Relaxed structures: RbO4I

In RbO4I, every O atom was replaced by S or Se. Each began in the structure of RbO4I, and the atoms and the lattice relaxed within its symmetry.

RbO4I (F-43m), unstable to distortion according to a learned potential, relaxed in PBE (VASP):
{"group": "F-43m", "cell": {"a": 8.502}, "sites": [["I", "4c", 0.25, 0.25, 0.25], ["O", "16e", 0.1277, 0.1277, 0.1277], ["Rb", "4d", 0.25, 0.25, 0.75]]}
